Relaxed structures: TiTaV2Ge2

In TiTaV2Ge2, every Ti atom was replaced by Zr, Mo or Hf. Each began in the structure of TiTaV2Ge2, and the atoms and the lattice relaxed within its symmetry.

TiTaV2Ge2 (P4mm), relaxed in SG4 (VASP):
{"group": "P4mm", "cell": {"a": 3.555, "c": 7.035}, "sites": [["Ge", "1a", 0, 0, 0.3747], ["Ge", "1b", 0.5, 0.5, 0.8962], ["Ta", "1b", 0.5, 0.5, 0.2707], ["Ti", "1a", 0, 0, 0.999], ["V", "2c", 0, 0.5, 0.6353]]}

TiTaV2Ge2 (P4mm), relaxed in LAK (VASP):
{"group": "P4mm", "cell": {"a": 3.619, "c": 7.143}, "sites": [["Ge", "1a", 0, 0, 0.3748], ["Ge", "1b", 0.5, 0.5, 0.8955], ["Ta", "1b", 0.5, 0.5, 0.2693], ["Ti", "1a", 0, 0, 0.9988], ["V", "2c", 0, 0.5, 0.6364]]}

ZrTaV2Ge2 (P4mm), relaxed in SG4 (VASP):
{"group": "P4mm", "cell": {"a": 3.622, "c": 7.162}, "sites": [["Ge", "1a", 0, 0, 0.3816], ["Ge", "1b", 0.5, 0.5, 0.8869], ["Ta", "1b", 0.5, 0.5, 0.2756], ["V", "2c", 0, 0.5, 0.633], ["Zr", "1a", 0, 0, 0.001]]}

ZrTaV2Ge2 (P4mm), relaxed in LAK (VASP):
{"group": "P4mm", "cell": {"a": 3.687, "c": 7.296}, "sites": [["Ge", "1a", 0, 0, 0.3822], ["Ge", "1b", 0.5, 0.5, 0.8855], ["Ta", "1b", 0.5, 0.5, 0.2751], ["V", "2c", 0, 0.5, 0.6333], ["Zr", "1a", 0, 0, 0.0019]]}

MoTaV2Ge2 (P4mm), unstable to distortion according to a learned potential, relaxed in PBEsol (our DFT code):
{"group": "P4mm", "cell": {"a": 3.55, "c": 6.951}, "sites": [["Ge", "1a", 0, 0, 0.3729], ["Ge", "1b", 0.5, 0.5, 0.8963], ["Mo", "1a", 0, 0, 0.9946], ["Ta", "1b", 0.5, 0.5, 0.2783], ["V", "2c", 0, 0.5, 0.6346]]}

MoTaV2Ge2 (P4mm), unstable to distortion according to a learned potential, relaxed in SG4 (VASP):
{"group": "P4mm", "cell": {"a": 3.554, "c": 6.953}, "sites": [["Ge", "1a", 0, 0, 0.373], ["Ge", "1b", 0.5, 0.5, 0.8962], ["Mo", "1a", 0, 0, 0.9947], ["Ta", "1b", 0.5, 0.5, 0.278], ["V", "2c", 0, 0.5, 0.6346]]}

MoTaV2Ge2 (P4mm), unstable to distortion according to a learned potential, relaxed in LAK (VASP):
{"group": "P4mm", "cell": {"a": 3.614, "c": 7.067}, "sites": [["Ge", "1a", 0, 0, 0.3739], ["Ge", "1b", 0.5, 0.5, 0.8944], ["Mo", "1a", 0, 0, 0.9975], ["Ta", "1b", 0.5, 0.5, 0.2762], ["V", "2c", 0, 0.5, 0.6346]]}

HfTaV2Ge2 (P4mm), relaxed in SG4 (VASP):
{"group": "P4mm", "cell": {"a": 3.609, "c": 7.131}, "sites": [["Ge", "1a", 0, 0, 0.381], ["Ge", "1b", 0.5, 0.5, 0.8882], ["Hf", "1a", 0, 0, 0.0009], ["Ta", "1b", 0.5, 0.5, 0.2733], ["V", "2c", 0, 0.5, 0.6339]]}
